Relaxed structures: NbS

In NbS, every Nb atom was replaced by Ti, V or Ta. Each began in the structure of NbS, and the atoms and the lattice relaxed within its symmetry.

TiS (I41md), relaxed in r2SCAN (VASP):
{"group": "I4_1md", "cell": {"a": 3.233, "c": 11.359}, "sites": [["S", "4a", 0, 0, 0.5816], ["Ti", "4a", 0, 0, 0.9975]]}

VS (I41md), relaxed in r2SCAN (VASP):
{"group": "I4_1md", "cell": {"a": 3.113, "c": 10.861}, "sites": [["S", "4a", 0, 0, 0.5804], ["V", "4a", 0, 0, 0.9987]]}

VS (I41md), relaxed in PBEsol (GPAW):
{"group": "I4_1md", "cell": {"a": 3.091, "c": 10.769}, "sites": [["S", "4a", 0, 0, 0.5807], ["V", "4a", 0, 0, 0.9984]]}

TaS (I41md), relaxed in r2SCAN (VASP):
{"group": "I4_1md", "cell": {"a": 3.313, "c": 11.196}, "sites": [["S", "4a", 0, 0, 0.5787], ["Ta", "4a", 0, 0, 0.0004]]}

TaS (I41md), relaxed in PBEsol (GPAW):
{"group": "I4_1md", "cell": {"a": 3.293, "c": 11.097}, "sites": [["S", "4a", 0, 0, 0.5788], ["Ta", "4a", 0, 0, 0.0003]]}

VS (I41md), held on the lattice of NbS, relaxed in r2SCAN (VASP):
{"group": "I4_1md", "cell": {"a": 3.322, "c": 11.303}, "sites": [["S", "4a", 0, 0, 0.5799], ["V", "4a", 0, 0, 0.9992]]}

VS (I41md), held on the lattice of NbS, relaxed in PBEsol (GPAW):
{"group": "I4_1md", "cell": {"a": 3.289, "c": 11.175}, "sites": [["S", "4a", 0, 0, 0.5803], ["V", "4a", 0, 0, 0.9988]]}
